Relaxed structures: Cd4Hg2S5Se

In Cd4Hg2S5Se, one Hg atom in 6 (next to 1 S and 3 Se) was replaced by Al or Bi. All runs used one cell of 36 atoms, in which the atoms and the lattice relaxed.

Cd4Hg2S5Se (P3m1), relaxed in r2SCAN (VASP):
{"group": "P3m1", "cell": {"a": 4.207, "c": 20.556}, "sites": [["Cd", "1a", 0, 0, 0.1712], ["Cd", "1a", 0, 0, 0.4983], ["Cd", "1b", "1/3", "2/3", 0.3348], ["Cd", "1b", "1/3", "2/3", 0.6615], ["Hg", "1a", 0, 0, 0.8271], ["Hg", "1b", "1/3", "2/3", 0.0079], ["S", "1a", 0, 0, 0.2957], ["S", "1a", 0, 0, 0.6226], ["S", "1b", "1/3", "2/3", 0.1326], ["S", "1b", "1/3", "2/3", 0.4591], ["S", "1b", "1/3", "2/3", 0.786], ["Se", "1a", 0, 0, 0.9573]]}

Cd4Hg2S5Se (P3m1), relaxed in PBEsol (GPAW):
{"group": "P3m1", "cell": {"a": 4.163, "c": 20.378}, "sites": [["Cd", "1a", 0, 0, 0.5019], ["Cd", "1a", 0, 0, 0.8278], ["Cd", "1b", "1/3", "2/3", 0.3393], ["Cd", "1b", "1/3", "2/3", 0.6648], ["Hg", "1a", 0, 0, 0.1737], ["Hg", "1b", "1/3", "2/3", 0.9913], ["S", "1a", 0, 0, 0.3779], ["S", "1a", 0, 0, 0.7038], ["S", "1b", "1/3", "2/3", 0.215], ["S", "1b", "1/3", "2/3", 0.5408], ["S", "1b", "1/3", "2/3", 0.8667], ["Se", "1a", 0, 0, 0.0431]]}

Cd4Hg2S5Se (P3m1), relaxed in LDA (CP2K):
{"group": "P3m1", "cell": {"a": 4.138, "c": 20.308}, "sites": [["Cd", "1a", 0, 0, 0.1713], ["Cd", "1a", 0, 0, 0.4988], ["Cd", "1b", "1/3", "2/3", 0.3352], ["Cd", "1b", "1/3", "2/3", 0.6623], ["Hg", "1a", 0, 0, 0.8267], ["Hg", "1b", "1/3", "2/3", 0.0077], ["S", "1a", 0, 0, 0.2952], ["S", "1a", 0, 0, 0.623], ["S", "1b", "1/3", "2/3", 0.1313], ["S", "1b", "1/3", "2/3", 0.4591], ["S", "1b", "1/3", "2/3", 0.7868], ["Se", "1a", 0, 0, 0.9565]]}

Al substituting for Hg (next to 1 S and 3 Se) in Cd4Hg2S5Se (P3m1), 1 in 6, relaxed in r2SCAN (VASP):
{"group": "P31m", "cell": {"a": 7.295, "c": 20.41}, "sites": [["Al", "1a", 0, 0, 0.0073], ["Cd", "1a", 0, 0, 0.3375], ["Cd", "1a", 0, 0, 0.6582], ["Cd", "2b", "1/3", "2/3", 0.3324], ["Cd", "2b", "1/3", "2/3", 0.665], ["Cd", "3c", 0, 0.3322, 0.1694], ["Cd", "3c", 0, 0.3367, 0.4984], ["Hg", "2b", "1/3", "2/3", 0.0065], ["Hg", "3c", 0, 0.3277, 0.8249], ["S", "1a", 0, 0, 0.1196], ["S", "1a", 0, 0, 0.4619], ["S", "1a", 0, 0, 0.7844], ["S", "2b", "1/3", "2/3", 0.1332], ["S", "2b", "1/3", "2/3", 0.4578], ["S", "2b", "1/3", "2/3", 0.7918], ["S", "3c", 0, 0.3292, 0.2939], ["S", "3c", 0, 0.3367, 0.6241], ["Se", "3c", 0, 0.3043, 0.9626]]}

Al substituting for Hg (next to 1 S and 3 Se) in Cd4Hg2S5Se (P3m1), 1 in 6, relaxed in PBEsol (GPAW):
{"group": "P31m", "cell": {"a": 7.218, "c": 20.237}, "sites": [["Al", "1a", 0, 0, 0.0074], ["Cd", "1a", 0, 0, 0.3376], ["Cd", "1a", 0, 0, 0.6578], ["Cd", "2b", "1/3", "2/3", 0.3328], ["Cd", "2b", "1/3", "2/3", 0.6641], ["Cd", "3c", 0, 0.3319, 0.1703], ["Cd", "3c", 0, 0.3365, 0.4982], ["Hg", "2b", "1/3", "2/3", 0.0077], ["Hg", "3c", 0, 0.3278, 0.8251], ["S", "1a", 0, 0, 0.1213], ["S", "1a", 0, 0, 0.4617], ["S", "1a", 0, 0, 0.7835], ["S", "2b", "1/3", "2/3", 0.1338], ["S", "2b", "1/3", "2/3", 0.4578], ["S", "2b", "1/3", "2/3", 0.7903], ["S", "3c", 0, 0.3295, 0.2944], ["S", "3c", 0, 0.3365, 0.6234], ["Se", "3c", 0, 0.3075, 0.9617]]}

Al substituting for Hg (next to 1 S and 3 Se) in Cd4Hg2S5Se (P3m1), 1 in 6, relaxed in LDA (CP2K):
{"group": "P31m", "cell": {"a": 7.174, "c": 20.156}, "sites": [["Al", "1a", 0, 0, 0.006], ["Cd", "1a", 0, 0, 0.3375], ["Cd", "1a", 0, 0, 0.6592], ["Cd", "2b", "1/3", "2/3", 0.3325], ["Cd", "2b", "1/3", "2/3", 0.6658], ["Cd", "3c", 0, 0.3312, 0.1692], ["Cd", "3c", 0, 0.3367, 0.499], ["Hg", "2b", "1/3", "2/3", 0.0067], ["Hg", "3c", 0, 0.3277, 0.8261], ["S", "1a", 0, 0, 0.1192], ["S", "1a", 0, 0, 0.4617], ["S", "1a", 0, 0, 0.7851], ["S", "2b", "1/3", "2/3", 0.1319], ["S", "2b", "1/3", "2/3", 0.4576], ["S", "2b", "1/3", "2/3", 0.7922], ["S", "3c", 0, 0.3294, 0.2934], ["S", "3c", 0, 0.3367, 0.6243], ["Se", "3c", 0, 0.3083, 0.9613]]}

Bi substituting for Hg (next to 1 S and 3 Se) in Cd4Hg2S5Se (P3m1), 1 in 6, spin-polarized, relaxed in r2SCAN (VASP):
{"group": "P31m", "cell": {"a": 7.287, "c": 20.986}, "sites": [["Bi", "1a", 0, 0, 0.007], ["Cd", "1a", 0, 0, 0.336], ["Cd", "1a", 0, 0, 0.6581], ["Cd", "2b", "1/3", "2/3", 0.3395], ["Cd", "2b", "1/3", "2/3", 0.6585], ["Cd", "3c", 0, 0.3316, 0.4985], ["Cd", "3c", 0, 0.3376, 0.1784], ["Hg", "2b", "1/3", "2/3", 0.013], ["Hg", "3c", 0, 0.3329, 0.8183], ["S", "1a", 0, 0, 0.1467], ["S", "1a", 0, 0, 0.4585], ["S", "1a", 0, 0, 0.7805], ["S", "2b", "1/3", "2/3", 0.1357], ["S", "2b", "1/3", "2/3", 0.4609], ["S", "2b", "1/3", "2/3", 0.7811], ["S", "3c", 0, 0.3333, 0.6204], ["S", "3c", 0, 0.3362, 0.2999], ["Se", "3c", 0, 0.3425, 0.9505]]}

Bi substituting for Hg (next to 1 S and 3 Se) in Cd4Hg2S5Se (P3m1), 1 in 6, spin-polarized, relaxed in PBEsol (GPAW):
{"group": "P31m", "cell": {"a": 7.216, "c": 20.737}, "sites": [["Bi", "1a", 0, 0, 0.0089], ["Cd", "1a", 0, 0, 0.3357], ["Cd", "1a", 0, 0, 0.6582], ["Cd", "2b", "1/3", "2/3", 0.3394], ["Cd", "2b", "1/3", "2/3", 0.6578], ["Cd", "3c", 0, 0.3315, 0.4981], ["Cd", "3c", 0, 0.338, 0.1784], ["Hg", "2b", "1/3", "2/3", 0.0134], ["Hg", "3c", 0, 0.3337, 0.8187], ["S", "1a", 0, 0, 0.1463], ["S", "1a", 0, 0, 0.4584], ["S", "1a", 0, 0, 0.7809], ["S", "2b", "1/3", "2/3", 0.1357], ["S", "2b", "1/3", "2/3", 0.4609], ["S", "2b", "1/3", "2/3", 0.7807], ["S", "3c", 0, 0.3329, 0.6203], ["S", "3c", 0, 0.3361, 0.2997], ["Se", "3c", 0, 0.3463, 0.9507]]}

Bi substituting for Hg (next to 1 S and 3 Se) in Cd4Hg2S5Se (P3m1), 1 in 6, spin-polarized, relaxed in LDA (CP2K) (doubtful):
{"group": "P31m", "cell": {"a": 7.176, "c": 20.635}, "sites": [["Bi", "1a", 0, 0, 0.0094], ["Cd", "1a", 0, 0, 0.3347], ["Cd", "1a", 0, 0, 0.6604], ["Cd", "2b", "1/3", "2/3", 0.3394], ["Cd", "2b", "1/3", "2/3", 0.6591], ["Cd", "3c", 0, 0.3308, 0.4987], ["Cd", "3c", 0, 0.3397, 0.1771], ["Hg", "2b", "1/3", "2/3", 0.0115], ["Hg", "3c", 0, 0.3344, 0.8196], ["S", "1a", 0, 0, 0.1464], ["S", "1a", 0, 0, 0.4577], ["S", "1a", 0, 0, 0.7833], ["S", "2b", "1/3", "2/3", 0.1331], ["S", "2b", "1/3", "2/3", 0.4611], ["S", "2b", "1/3", "2/3", 0.7823], ["S", "3c", 0, 0.3325, 0.6212], ["S", "3c", 0, 0.3369, 0.2987], ["Se", "3c", 0, 0.3476, 0.9504]]}
